Magnetic moments of Sm2NiPtO6 (P21/c)

The starting structure is Materials Project mp-1208922.

VASP relaxed the atoms and the lattice in PBE+U, with PBE PAW potentials (O, Ni_pv, Sm_3, Pt), a 520 eV cutoff, Gaussian smearing of 0.05 eV, U = 6.2 eV on Ni d and 5×4×3 k-points along the computed cell's own vectors. r2SCAN was run once at that geometry, with no U, from the same starting spins. The spins are collinear and spin–orbit coupling is left out, so no moment has an orbital part. An atom's moment is the part within a sphere round it, so the atoms' moments needn't add up to the cell's. In a test, such moments on V to Ni lay typically 0.2 to 0.4 μB from measured ordered moments. In a test, a search of spin orders like the one below ended with antiparallel spins for three in four known antiferromagnets, and with parallel ones for seven in eight ferromagnets.

Computing times, on virtual CPUs of a shared server
Method | k-points | Work | Runs | Total CPU time
PBE+U (VASP) | 5×4×3 | 1 cell of 20 atoms, relaxed | 3 | 82 min
r2SCAN (VASP) | 5×4×3 | 1 cell of 20 atoms, fixed geometry | 1 | 63 min
A total includes any relaxation, mostly from another method's geometry, and further runs for band edges, spin states, other properties or references, whose cells and meshes can differ.

The 4f electrons of Sm are frozen in the core, as in Sm³⁺, so no computed moment includes theirs. By Hund's rules the free ion has 0.71 μB, from spin and orbit together, and a crystal's field can lower that. The PBE+U formation energy is against the pure elements, each relaxed by the same method but with no U on Ni. It includes the fitted corrections of Wang et al. (2021) that the Materials Project uses: −0.687 eV for each O and −2.541 eV for each Ni. In a test on known compounds, such values lay typically 0.05 eV per atom from measured enthalpies, and over 0.18 in one case of ten. It doesn't show whether the crystal is stable against other compounds.

The crystal is monoclinic (P21/c). Its 20-atom cell in JSON:
{"lattice_angstrom": [[5.4096, 0.0, -0.0084], [0.0, 5.7935, 0.0], [-5.4112, 0.0, 7.7789]], "species": ["O", "O", "O", "O", "O", "O", "O", "O", "O", "O", "O", "O", "Ni", "Ni", "Sm", "Sm", "Sm", "Sm", "Pt", "Pt"], "fractional": [[0.8635, 0.9617, 0.7512], [0.1365, 0.0383, 0.2488], [0.1365, 0.4617, 0.7488], [0.8635, 0.5383, 0.2512], [0.7579, 0.3003, 0.9435], [0.2421, 0.6997, 0.0565], [0.2421, 0.8003, 0.5565], [0.7579, 0.1997, 0.4435], [0.6372, 0.806, 0.9451], [0.3628, 0.194, 0.0549], [0.3628, 0.306, 0.5549], [0.6372, 0.694, 0.4451], [0.5, 0.0, 0.5], [0.5, 0.5, 0.0], [0.7276, 0.5736, 0.7493], [0.2725, 0.4264, 0.2507], [0.2725, 0.0736, 0.7507], [0.7276, 0.9264, 0.2493], [0.0, 0.0, 0.0], [0.0, 0.5, 0.5]]}

Spin moments in μB, without the 4f electrons of Sm, in the same order of atoms:
PBE+U: 0.03 0.03 0.03 0.03 0.03 0.03 0.03 0.03 0.02 0.02 0.02 0.02 1.76 1.76 0.00 0.00 0.00 0.00 0.06 0.06
r2SCAN: 0.04 0.04 0.04 0.04 0.05 0.05 0.05 0.05 0.04 0.04 0.04 0.04 1.62 1.62 0.00 0.00 0.00 0.00 0.08 0.08

Net spin moment of the 20-atom cell, without the 4f electrons of Sm: PBE+U gives 4.00 μB, r2SCAN gives 4.00 μB
Formation energy: PBE+U gives −2.538 eV/atom
Volume: PBE+U gives 12.18 Å³ per atom

In PBE+U the state given has parallel spins, and a gap at the computed k-points. Its spins started with sizes of 3 μB on Ni. The crystal was first relaxed from a start with parallel spins, and one other pattern of signs was then tried at that geometry. The first state is the one given. The other had antiparallel spins that cancel, and lay within 1 meV per atom of Ni of it, above or below. So small a difference leaves the true order open. The relaxation kept the symmetry of the atoms and their starting spins. Any distortions of under 0.02 Å were then averaged out.